Relaxed structures: LiBaF3

Hydrostatic pressure was applied to LiBaF3. The atoms and the lattice relaxed at each pressure.

LiBaF3 (Pm-3m), relaxed in PBEsol (VASP):
{"group": "Pm-3m", "cell": {"a": 3.955}, "sites": [["Ba", "1a", 0, 0, 0], ["F", "3c", 0, 0.5, 0.5], ["Li", "1b", 0.5, 0.5, 0.5]]}

LiBaF3 (Pm-3m), relaxed in rev-vdW-DF2 (Quantum ESPRESSO):
{"group": "Pm-3m", "cell": {"a": 3.998}, "sites": [["Ba", "1a", 0, 0, 0], ["F", "3c", 0, 0.5, 0.5], ["Li", "1b", 0.5, 0.5, 0.5]]}

LiBaF3 (Pm-3m), relaxed in SCAN (GPAW):
{"group": "Pm-3m", "cell": {"a": 3.978}, "sites": [["Ba", "1a", 0, 0, 0], ["F", "3c", 0, 0.5, 0.5], ["Li", "1b", 0.5, 0.5, 0.5]]}

LiBaF3 (Pm-3m), at 2 GPa, relaxed in PBEsol (VASP):
{"group": "Pm-3m", "cell": {"a": 3.923}, "sites": [["Ba", "1a", 0, 0, 0], ["F", "3c", 0, 0.5, 0.5], ["Li", "1b", 0.5, 0.5, 0.5]]}

LiBaF3 (Pm-3m), at 2 GPa, relaxed in rev-vdW-DF2 (Quantum ESPRESSO):
{"group": "Pm-3m", "cell": {"a": 3.965}, "sites": [["Ba", "1a", 0, 0, 0], ["F", "3c", 0, 0.5, 0.5], ["Li", "1b", 0.5, 0.5, 0.5]]}

LiBaF3 (Pm-3m), at 4 GPa, relaxed in PBEsol (VASP):
{"group": "Pm-3m", "cell": {"a": 3.896}, "sites": [["Ba", "1a", 0, 0, 0], ["F", "3c", 0, 0.5, 0.5], ["Li", "1b", 0.5, 0.5, 0.5]]}

LiBaF3 (Pm-3m), at 4 GPa, relaxed in rev-vdW-DF2 (Quantum ESPRESSO):
{"group": "Pm-3m", "cell": {"a": 3.935}, "sites": [["Ba", "1a", 0, 0, 0], ["F", "3c", 0, 0.5, 0.5], ["Li", "1b", 0.5, 0.5, 0.5]]}

LiBaF3 (Pm-3m), at 6 GPa, relaxed in PBEsol (VASP):
{"group": "Pm-3m", "cell": {"a": 3.87}, "sites": [["Ba", "1a", 0, 0, 0], ["F", "3c", 0, 0.5, 0.5], ["Li", "1b", 0.5, 0.5, 0.5]]}

LiBaF3 (Pm-3m), at 6 GPa, relaxed in rev-vdW-DF2 (Quantum ESPRESSO):
{"group": "Pm-3m", "cell": {"a": 3.909}, "sites": [["Ba", "1a", 0, 0, 0], ["F", "3c", 0, 0.5, 0.5], ["Li", "1b", 0.5, 0.5, 0.5]]}

LiBaF3 (Pm-3m), at 8 GPa, relaxed in PBEsol (VASP):
{"group": "Pm-3m", "cell": {"a": 3.847}, "sites": [["Ba", "1a", 0, 0, 0], ["F", "3c", 0, 0.5, 0.5], ["Li", "1b", 0.5, 0.5, 0.5]]}

LiBaF3 (Pm-3m), at 8 GPa, relaxed in rev-vdW-DF2 (Quantum ESPRESSO):
{"group": "Pm-3m", "cell": {"a": 3.884}, "sites": [["Ba", "1a", 0, 0, 0], ["F", "3c", 0, 0.5, 0.5], ["Li", "1b", 0.5, 0.5, 0.5]]}

LiBaF3 (Pm-3m), at 8 GPa, relaxed in SCAN (GPAW):
{"group": "Pm-3m", "cell": {"a": 3.875}, "sites": [["Ba", "1a", 0, 0, 0], ["F", "3c", 0, 0.5, 0.5], ["Li", "1b", 0.5, 0.5, 0.5]]}
